Relaxed structures: NaO

Films of NaO were cut with (010) or (100) faces. Each has the bulk's composition, and bare surfaces. The in-plane lattice was held at the bulk's, and all atoms relaxed.

NaO (Immm), relaxed in vdW-DF-C09 (SIESTA):
{"group": "Immm", "cell": {"a": 3.572, "b": 4.86, "c": 6.124}, "sites": [["Na", "4i", 0, 0, 0.2728], ["O", "4g", 0, 0.3411, 0]]}

The (010) surface of NaO (Immm), 12.1 Å film, relaxed in HSE06 (our DFT code):
20
Lattice="6.0375 0 0 0 3.5773 0 0 0 24.1978" pbc="T T F"
O 0 0 6.644
Na 1.279 1.789 7.274
Na 4.759 1.789 7.274
O 0 0 8.145
O 3.019 1.789 8.859
Na 1.64 0 9.685
Na 4.397 0 9.685
O 3.019 1.789 10.36
O 0 0 11.353
Na 1.372 1.789 12.099
Na 4.665 1.789 12.099
O 0 0 12.845
O 3.019 1.789 13.838
Na 1.64 0 14.513
Na 4.397 0 14.513
O 3.019 1.789 15.338
O 0 0 16.053
Na 1.279 1.789 16.924
Na 4.759 1.789 16.924
O 0 0 17.554

The (010) surface of NaO (Immm), 12.1 Å film, relaxed in PBEsol (our DFT code):
20
Lattice="6.0546 0 0 0 3.5676 0 0 0 24.1978" pbc="T T F"
O 0 0 6.639
Na 1.286 1.784 7.274
Na 4.769 1.784 7.274
O 0 0 8.158
O 3.027 1.784 8.852
Na 1.644 0 9.688
Na 4.41 0 9.688
O 3.027 1.784 10.37
O 0 0 11.343
Na 1.377 1.784 12.099
Na 4.677 1.784 12.099
O 0 0 12.854
O 3.027 1.784 13.828
Na 1.644 0 14.51
Na 4.41 0 14.51
O 3.027 1.784 15.346
O 0 0 16.04
Na 1.286 1.784 16.924
Na 4.769 1.784 16.924
O 0 0 17.559

The (010) surface of NaO (Immm), 12.1 Å film, relaxed in r2SCAN (our DFT code):
20
Lattice="6.0232 0 0 0 3.5434 0 0 0 24.1978" pbc="T T F"
O 0 0 6.627
Na 1.279 1.772 7.278
Na 4.744 1.772 7.278
O 0 0 8.155
O 3.012 1.772 8.859
Na 1.639 0 9.69
Na 4.384 0 9.69
O 3.012 1.772 10.386
O 0 0 11.339
Na 1.368 1.772 12.099
Na 4.655 1.772 12.099
O 0 0 12.859
O 3.012 1.772 13.812
Na 1.639 0 14.507
Na 4.384 0 14.507
O 3.012 1.772 15.339
O 0 0 16.043
Na 1.279 1.772 16.92
Na 4.744 1.772 16.92
O 0 0 17.571

The (010) surface of NaO (Immm), 12.1 Å film, relaxed in vdW-DF-C09 (SIESTA):
20
Lattice="6.1236 0 0 0 3.5726 0 0 0 24.1978" pbc="T T F"
O 0 0 6.599
Na 1.301 1.786 7.248
Na 4.823 1.786 7.248
O 0 0 8.152
O 3.062 1.786 8.831
Na 1.67 0 9.678
Na 4.454 0 9.678
O 3.062 1.786 10.382
O 0 0 11.328
Na 1.386 1.786 12.099
Na 4.737 1.786 12.099
O 0 0 12.87
O 3.062 1.786 13.816
Na 1.67 0 14.519
Na 4.454 0 14.519
O 3.062 1.786 15.367
O 0 0 16.046
Na 1.301 1.786 16.949
Na 4.823 1.786 16.949
O 0 0 17.598

The (100) surface of NaO (Immm), 12.5 Å film, relaxed in HSE06 (our DFT code):
28
Lattice="6.0375 0 0 0 4.8464 0 0 0 23.7028" pbc="T T F"
O 3.019 0.738 6.607
Na 1.56 2.423 6.593
Na 4.478 2.423 6.593
O 3.019 4.108 6.607
O 0 1.677 8.202
O 0 3.17 8.202
Na 1.638 0 8.285
Na 4.4 0 8.285
O 3.019 0.747 10.085
Na 1.382 2.423 10.053
Na 4.655 2.423 10.053
O 3.019 4.099 10.085
Na 1.641 0 11.851
Na 4.396 0 11.851
O 0 1.676 11.851
O 0 3.17 11.851
O 3.019 0.747 13.618
Na 1.382 2.423 13.649
Na 4.655 2.423 13.649
O 3.019 4.099 13.618
Na 1.638 0 15.417
Na 4.4 0 15.417
O 0 1.677 15.501
O 0 3.17 15.501
O 3.019 0.738 17.096
Na 1.56 2.423 17.11
Na 4.478 2.423 17.11
O 3.019 4.108 17.096

The (100) surface of NaO (Immm), 12.5 Å film, relaxed in PBEsol (our DFT code):
28
Lattice="6.0546 0 0 0 4.8429 0 0 0 23.7028" pbc="T T F"
O 3.027 0.745 6.619
Na 1.561 2.421 6.604
Na 4.493 2.421 6.604
O 3.027 4.098 6.619
O 0 1.666 8.21
O 0 3.177 8.21
Na 1.643 0 8.3
Na 4.412 0 8.3
O 3.027 0.756 10.09
Na 1.387 2.421 10.057
Na 4.668 2.421 10.057
O 3.027 4.086 10.09
Na 1.645 0 11.851
Na 4.41 0 11.851
O 0 1.665 11.851
O 0 3.177 11.851
O 3.027 0.756 13.612
Na 1.387 2.421 13.646
Na 4.668 2.421 13.646
O 3.027 4.086 13.612
Na 1.643 0 15.403
Na 4.412 0 15.403
O 0 1.666 15.493
O 0 3.177 15.493
O 3.027 0.745 17.083
Na 1.561 2.421 17.099
Na 4.493 2.421 17.099
O 3.027 4.098 17.083

The (100) surface of NaO (Immm), 12.5 Å film, relaxed in r2SCAN (our DFT code):
28
Lattice="6.0232 0 0 0 4.8372 0 0 0 23.7028" pbc="T T F"
Na 1.546 2.419 6.635
Na 4.477 2.419 6.635
O 3.012 0.75 6.653
O 3.012 4.087 6.653
O 0 1.659 8.238
O 0 3.179 8.238
Na 1.637 0 8.324
Na 4.386 0 8.324
O 3.012 0.761 10.102
Na 1.375 2.419 10.068
Na 4.648 2.419 10.068
O 3.012 4.076 10.102
Na 1.64 0 11.851
Na 4.384 0 11.851
O 0 1.658 11.851
O 0 3.179 11.851
O 3.012 0.761 13.601
Na 1.375 2.419 13.634
Na 4.648 2.419 13.634
O 3.012 4.076 13.601
Na 1.637 0 15.379
Na 4.386 0 15.379
O 0 1.659 15.465
O 0 3.179 15.465
O 3.012 0.75 17.049
O 3.012 4.087 17.049
Na 1.546 2.419 17.068
Na 4.477 2.419 17.068

The (100) surface of NaO (Immm), 12.5 Å film, relaxed in vdW-DF-C09 (SIESTA):
28
Lattice="6.1236 0 0 0 4.86 0 0 0 23.7028" pbc="T T F"
O 3.062 0.76 6.609
Na 1.561 2.43 6.573
Na 4.563 2.43 6.573
O 3.062 4.1 6.609
O 0 1.658 8.204
O 0 3.202 8.204
Na 1.673 0 8.3
Na 4.451 0 8.3
O 3.062 0.773 10.088
Na 1.393 2.43 10.05
Na 4.731 2.43 10.05
O 3.062 4.087 10.088
Na 1.672 0 11.851
Na 4.452 0 11.851
O 0 1.658 11.851
O 0 3.202 11.851
O 3.062 0.773 13.615
O 3.062 4.087 13.615
Na 1.393 2.43 13.653
Na 4.731 2.43 13.653
Na 1.673 0 15.403
Na 4.451 0 15.403
O 0 1.658 15.499
O 0 3.202 15.499
O 3.062 0.76 17.094
Na 1.561 2.43 17.13
Na 4.563 2.43 17.13
O 3.062 4.1 17.094
